Computed properties of BaLa2HfO6 (P4/mmm)

This crystal was modelled from BaAl2HfO6 (P4/mmm; itself made from LaAlO3 by substitution) by replacing Al by La.

Structure relaxed by PBEsol in our DFT code. Relaxed separately: the machine-learned potential PET-OMat-S.

Computing times, on virtual CPUs of a shared Intel Xeon (Granite Rapids) server
Method | k-points | One run
PBEsol (our DFT code) | 8×8×4 | 35 s on 1 CPU
r2SCAN (VASP) | 8×8×4 | not given
HSE06 (our DFT code) | 5×5×2 | 5 min on 1 CPU
PET-OMat-S | n/a | under 1 s on 1 CPU
One run is the wall time to compute the 10-atom cell from scratch, at fixed geometry with those k-points, plus any analysis of its bands, orbitals and charges, which differs between methods.

The cell's proportions changed by 29% as it relaxed. A machine-learned potential finds that this structure, once disturbed, distorts and gains at least 856 meV per atom.

The crystal is tetragonal (P4/mmm). Its primitive cell in JSON:
{"lattice_angstrom": [[4.0217, 0.0, 0.0], [0.0, 4.0217, 0.0], [0.0, 0.0, 10.3662]], "species": ["O", "O", "O", "O", "O", "O", "La", "La", "Ba", "Hf"], "fractional": [[0.5, 0.0, 0.8658], [0.0, 0.5, 0.8658], [0.0, 0.0, 0.0], [0.5, 0.0, 0.1342], [0.0, 0.5, 0.1342], [0.0, 0.0, 0.5], [0.0, 0.0, 0.7783], [0.0, 0.0, 0.2217], [0.5, 0.5, 0.5], [0.5, 0.5, 0.0]]}

Ba has 4 O at 2.84 Å; La has 6 O at 2.21 to 2.88 Å.

At 0 K, PBEsol finds it unstable, with imaginary vibration at the zone centre (down to 298i cm⁻¹).

Method | Formation energy (eV/atom) | Volume per atom (Å³) | Highest TO phonon at Γ (cm⁻¹)
PBEsol | −2.406 | 16.77 | 613
PET-OMat-S | n/a | 17.95 | 595

It has no band gap in PBEsol.